Computed properties of WRu5Al4 (P4/mmm)

WRu5Al4 was modelled from TaRu5Al4 (P4/mmm) by replacing Ta by W.

Method
We optimised the atoms and lattice with plane-wave r2SCAN in VASP, keeping the symmetry. For comparison we relaxed it with the machine-learned potential PET-OMAD-S.

Computing times, on virtual CPUs of a shared AMD EPYC server
Method | k-points | One run
r2SCAN (VASP) | 11×11×2 | not given
r2SCAN (GPAW) | 11×11×2 | 2.1 min on 8 CPUs
LAK (VASP) | 11×11×2 | not given
TM (VASP) | 11×11×2 | not given
PET-OMAD-S | n/a | under 1 s on 1 CPU
One run is the wall time to compute the 10-atom cell from scratch, at fixed geometry with those k-points, plus any analysis of its bands, orbitals and charges, which differs between methods.

The density of states is a broadened average over interpolated bands, and can be 20% or more from the value at the Fermi level itself.

Structure
The crystal is tetragonal (P4/mmm). Its primitive cell in JSON:
{"lattice_angstrom": [[3.0021, 0.0, 0.0], [0.0, 3.0021, 0.0], [0.0, 0.0, 15.1077]], "species": ["Al", "Al", "Al", "Al", "Ru", "Ru", "Ru", "Ru", "Ru", "W"], "fractional": [[0.0, 0.0, 0.2099], [0.0, 0.0, 0.7901], [0.0, 0.0, 0.4016], [0.0, 0.0, 0.5984], [0.5, 0.5, 0.5], [0.5, 0.5, 0.1044], [0.5, 0.5, 0.8956], [0.5, 0.5, 0.3023], [0.5, 0.5, 0.6977], [0.0, 0.0, 0.0]]}

Properties
Property | r2SCAN | PET-OMAD-S
Volume per atom (Å³) | 13.62 | 13.46
Bulk modulus (GPa) | n/a | 221
Density of states at E_F (states/eV per atom) | 0.70 | n/a

It has no band gap in r2SCAN, and the states at the Fermi level are mainly Ru d.

Stability
At 0 K, PET-OMAD-S finds no imaginary vibration in a supercell of 40 atoms.